Relaxed structures: In4AsPSb2

A uniaxial stress strained In4AsPSb2 along [100]. Positive strain is tensile. Indices refer to the conventional cell of the ordered crystal (Pm). The atoms and the rest of the lattice relaxed, so that the only stress is the imposed one.

In4AsPSb2 (Pm), -2% uniaxial strain along [100], relaxed in PBE (VASP):
{"group": "Pm", "cell": {"a": 6.201, "b": 4.522, "c": 9.079, "beta": 90.03}, "sites": [["As", "1a", 0.7499, 0, 0.1126], ["In", "1a", 0.0267, 0, 0.8856], ["In", "1a", 0.9797, 0, 0.3609], ["In", "1b", 0.479, 0.5, 0.6459], ["In", "1b", 0.5106, 0.5, 0.1077], ["P", "1b", 0.2492, 0.5, 0.8837], ["Sb", "1a", 0.7519, 0, 0.6332], ["Sb", "1b", 0.253, 0.5, 0.3703]]}

In4AsPSb2 (Pm), -1% uniaxial strain along [100], relaxed in PBE (VASP):
{"group": "Pm", "cell": {"a": 6.264, "b": 4.506, "c": 9.047, "beta": 90.03}, "sites": [["As", "1a", 0.7502, 0, 0.1124], ["In", "1a", 0.0268, 0, 0.8856], ["In", "1a", 0.9795, 0, 0.3611], ["In", "1b", 0.479, 0.5, 0.6457], ["In", "1b", 0.5107, 0.5, 0.1078], ["P", "1b", 0.2497, 0.5, 0.8838], ["Sb", "1a", 0.7516, 0, 0.6335], ["Sb", "1b", 0.2525, 0.5, 0.3701]]}

In4AsPSb2 (Pm), +1% uniaxial strain along [100], relaxed in PBE (VASP):
{"group": "Pm", "cell": {"a": 6.391, "b": 4.475, "c": 8.986, "beta": 90.03}, "sites": [["As", "1a", 0.7507, 0, 0.1121], ["In", "1a", 0.027, 0, 0.8855], ["In", "1a", 0.9792, 0, 0.3614], ["In", "1b", 0.479, 0.5, 0.6453], ["In", "1b", 0.5109, 0.5, 0.108], ["P", "1b", 0.2505, 0.5, 0.8839], ["Sb", "1a", 0.7511, 0, 0.634], ["Sb", "1b", 0.2516, 0.5, 0.3698]]}

In4AsPSb2 (Pm), +2% uniaxial strain along [100], relaxed in PBE (VASP):
{"group": "Pm", "cell": {"a": 6.454, "b": 4.46, "c": 8.956, "beta": 90.03}, "sites": [["As", "1a", 0.7509, 0, 0.112], ["In", "1a", 0.027, 0, 0.8854], ["In", "1a", 0.9791, 0, 0.3615], ["In", "1b", 0.479, 0.5, 0.6451], ["In", "1b", 0.5109, 0.5, 0.1082], ["P", "1b", 0.2509, 0.5, 0.884], ["Sb", "1a", 0.7509, 0, 0.6342], ["Sb", "1b", 0.2512, 0.5, 0.3696]]}

In4AsPSb2 (Pm), +2% uniaxial strain along [100], other dimensions held, relaxed in PBE (VASP):
{"group": "Pm", "cell": {"a": 6.454, "b": 4.49, "c": 9.016, "beta": 90.03}, "sites": [["As", "1a", 0.751, 0, 0.1123], ["In", "1a", 0.0267, 0, 0.8855], ["In", "1a", 0.9794, 0, 0.3615], ["In", "1b", 0.4792, 0.5, 0.6452], ["In", "1b", 0.5107, 0.5, 0.108], ["P", "1b", 0.2509, 0.5, 0.8838], ["Sb", "1a", 0.7508, 0, 0.6341], ["Sb", "1b", 0.2512, 0.5, 0.3697]]}
